Relaxed structures: PbSnS2

In PbSnS2, one Sn atom in 6 (site 3 of 3) was replaced by Ge, In or Bi. All runs used one cell of 24 atoms, in which the atoms and the lattice relaxed.

Ge substituting for Sn (site 3 of 3) in PbSnS2 (P1), 1 in 6, relaxed in PBEsol:
24
Lattice="-0.0051 8.232 0.0163 2.3763 -4.1307 -6.7137 -10.6355 -2.0514 0.0119" pbc="T T T"
Pb -4.77 -4.131 -6.698
Sn -8.26 2.069 -6.609
S 0.138 -0.06 -5.086
S -3.495 -2.034 -4.986
S -3.558 2.005 -5.017
S 0.109 4.146 -5.006
S -7.058 -4.305 -4.922
S -7.051 0.155 -4.875
Ge -6.152 2.039 -3.424
Sn 1.168 6.149 -3.358
Sn -5.951 -2.037 -3.297
Sn -9.434 0.034 -3.337
Pb -2.408 0.014 -3.337
Pb -2.397 4.103 -3.322
S -8.155 2.021 -1.853
S -4.762 -0.049 -1.756
S -8.231 -2.023 -1.714
S -4.768 4.16 -1.704
S -1.038 2.121 -1.571
S -1.068 6.08 -1.609
Pb -3.594 2.076 -0.028
Pb -7.141 4.134 0.009
Sn -0.067 4.117 0.005
Pb -3.61 6.178 -0.005

In substituting for Sn (site 3 of 3) in PbSnS2 (P1), 1 in 6, relaxed in PBEsol:
24
Lattice="0.0099 8.2011 0.0018 2.3517 -4.0992 -6.7016 -10.6393 -2.0631 -0.0117" pbc="T T T"
Sn -8.253 -2.072 -6.7
Sn -8.249 2.028 -6.681
S 0.08 0.012 -5.087
S -7.122 -4.156 -4.958
S -3.576 -2.055 -4.989
S -7.105 0.032 -4.962
S 0.05 4.1 -5.042
S -3.641 2.039 -4.94
Sn -5.946 -2.056 -3.372
Sn -9.431 -0.009 -3.386
In -5.946 2.044 -3.371
Sn -9.426 4.076 -3.375
Pb -2.346 -0.003 -3.336
Pb -2.337 4.094 -3.321
S -4.795 0.032 -1.796
S -8.256 2.043 -1.798
S -4.803 4.068 -1.775
S -8.313 -2.057 -1.744
S -1.079 2.056 -1.592
S -1.113 6.132 -1.564
Pb -7.124 -0.009 -0.019
Pb -3.546 2.054 -0.028
Pb -7.12 4.091 -0.018
Pb -3.558 6.153 -0.007

Bi substituting for Sn (site 3 of 3) in PbSnS2 (P1), 1 in 6, relaxed in PBEsol:
24
Lattice="-0.0403 8.1996 0.0406 2.3841 -4.1447 -6.8276 -10.6822 -1.9975 -0.0293" pbc="T T T"
Pb -1.192 -2.081 -6.816
Pb -1.171 2.028 -6.797
Sn -8.324 2.061 -6.791
S 0.069 -0.024 -5.169
S -7.152 -4.152 -5.099
S -3.566 -2.037 -5.071
S -3.647 2.021 -5.071
S 0.041 4.075 -5.082
S -7.149 0.082 -5.04
Sn -9.474 -4.071 -3.45
Sn -5.968 -2.035 -3.418
Sn -9.501 0.029 -3.42
Pb -2.359 -0.014 -3.405
Bi -6 2.062 -3.434
Pb -2.376 4.094 -3.378
S -8.327 -2.01 -1.775
S -4.811 0.013 -1.811
S -8.337 2.08 -1.824
S -4.832 4.119 -1.748
S -1.095 2.099 -1.594
S -1.158 6.097 -1.606
Pb -7.163 0.035 -0.024
Pb -7.187 4.128 -0.001
Sn -0.066 4.093 -0.002

Bi substituting for Sn (site 3 of 3) in PbSnS2 (P1), 1 in 6, relaxed in HSE06 (doubtful: this method may have relaxed the cell to another structure than the given one):
24
Lattice="0.1583 8.6154 -0.0493 2.382 -4.2229 -6.6954 -11.0051 -2.3592 0.052" pbc="T T T"
Pb -4.963 -4.365 -6.662
Pb -1.208 -2.109 -6.686
Pb -4.851 -0.021 -6.681
Pb -1.15 2.087 -6.713
Sn -8.458 2.037 -6.569
S -3.499 -2.021 -5.053
S 0.015 -0.113 -5.136
S 0.272 4.51 -5.07
S -7.225 0.171 -4.976
S -3.737 1.978 -4.952
S -7.502 -4.714 -4.909
Sn 1.338 6.385 -3.469
Pb -2.457 -0.085 -3.374
Bi -6.138 1.997 -3.399
Pb -2.346 4.309 -3.36
Sn -6.152 -2.198 -3.198
Sn -9.686 -0.127 -3.189
S -5.007 -0.229 -1.76
S -8.492 1.89 -1.787
S -4.795 4.404 -1.762
S -8.381 -2.098 -1.68
S -0.96 2.381 -1.679
S -1.171 6.212 -1.613
Sn -0.101 4.288 -0.072
